Relaxed structures: MoAl2

In MoAl2, every Mo atom was replaced by Nb, Ta or W. Each began in the structure of MoAl2, and the atoms and the lattice relaxed within its symmetry.

MoAl2 (Fm-3m), spin-polarized, unstable to distortion according to a learned potential, relaxed in PBE (Quantum ESPRESSO):
{"group": "Fm-3m", "cell": {"a": 6.088}, "sites": [["Al", "8c", 0.25, 0.25, 0.25], ["Mo", "4a", 0, 0, 0]]}

MoAl2 (Fm-3m), spin-polarized, unstable to distortion according to a learned potential, relaxed in r2SCAN (VASP):
{"group": "Fm-3m", "cell": {"a": 6.089}, "sites": [["Al", "8c", 0.25, 0.25, 0.25], ["Mo", "4a", 0, 0, 0]]}

MoAl2 (Fm-3m), spin-polarized, unstable to distortion according to a learned potential, relaxed in AM05 (SIESTA) (doubtful):
{"group": "Fm-3m", "cell": {"a": 6.018}, "sites": [["Al", "8c", 0.25, 0.25, 0.25], ["Mo", "4a", 0, 0, 0]]}

NbAl2 (Fm-3m), unstable to distortion according to a learned potential, relaxed in PBE (Quantum ESPRESSO):
{"group": "Fm-3m", "cell": {"a": 6.248}, "sites": [["Al", "8c", 0.25, 0.25, 0.25], ["Nb", "4a", 0, 0, 0]]}

NbAl2 (Fm-3m), unstable to distortion according to a learned potential, relaxed in PBEsol (VASP):
{"group": "Fm-3m", "cell": {"a": 6.197}, "sites": [["Al", "8c", 0.25, 0.25, 0.25], ["Nb", "4a", 0, 0, 0]]}

NbAl2 (Fm-3m), unstable to distortion according to a learned potential, relaxed in AM05 (SIESTA):
{"group": "Fm-3m", "cell": {"a": 6.186}, "sites": [["Al", "8c", 0.25, 0.25, 0.25], ["Nb", "4a", 0, 0, 0]]}

TaAl2 (Fm-3m), unstable to distortion according to a learned potential, relaxed in PBE (Quantum ESPRESSO):
{"group": "Fm-3m", "cell": {"a": 6.263}, "sites": [["Al", "8c", 0.25, 0.25, 0.25], ["Ta", "4a", 0, 0, 0]]}

TaAl2 (Fm-3m), unstable to distortion according to a learned potential, relaxed in PBEsol (VASP):
{"group": "Fm-3m", "cell": {"a": 6.206}, "sites": [["Al", "8c", 0.25, 0.25, 0.25], ["Ta", "4a", 0, 0, 0]]}

TaAl2 (Fm-3m), unstable to distortion according to a learned potential, relaxed in AM05 (SIESTA):
{"group": "Fm-3m", "cell": {"a": 6.188}, "sites": [["Al", "8c", 0.25, 0.25, 0.25], ["Ta", "4a", 0, 0, 0]]}

WAl2 (Fm-3m), unstable to distortion according to a learned potential, relaxed in PBE (Quantum ESPRESSO):
{"group": "Fm-3m", "cell": {"a": 6.106}, "sites": [["Al", "8c", 0.25, 0.25, 0.25], ["W", "4a", 0, 0, 0]]}

WAl2 (Fm-3m), unstable to distortion according to a learned potential, relaxed in PBEsol (VASP):
{"group": "Fm-3m", "cell": {"a": 6.052}, "sites": [["Al", "8c", 0.25, 0.25, 0.25], ["W", "4a", 0, 0, 0]]}

WAl2 (Fm-3m), unstable to distortion according to a learned potential, relaxed in AM05 (SIESTA):
{"group": "Fm-3m", "cell": {"a": 6.053}, "sites": [["Al", "8c", 0.25, 0.25, 0.25], ["W", "4a", 0, 0, 0]]}

TaAl2 (Fm-3m), held on the lattice of MoAl2, relaxed in PBE (Quantum ESPRESSO):
{"group": "Fm-3m", "cell": {"a": 6.087}, "sites": [["Al", "8c", 0.25, 0.25, 0.25], ["Ta", "4a", 0, 0, 0]]}

TaAl2 (Fm-3m), held on the lattice of MoAl2, relaxed in PBEsol (VASP):
{"group": "Fm-3m", "cell": {"a": 6.019}, "sites": [["Al", "8c", 0.25, 0.25, 0.25], ["Ta", "4a", 0, 0, 0]]}

TaAl2 (Fm-3m), held on the lattice of MoAl2, relaxed in r2SCAN (VASP):
{"group": "Fm-3m", "cell": {"a": 6.089}, "sites": [["Al", "8c", 0.25, 0.25, 0.25], ["Ta", "4a", 0, 0, 0]]}

TaAl2 (Fm-3m), held on the lattice of MoAl2, relaxed in AM05 (SIESTA):
{"group": "Fm-3m", "cell": {"a": 6.018}, "sites": [["Al", "8c", 0.25, 0.25, 0.25], ["Ta", "4a", 0, 0, 0]]}
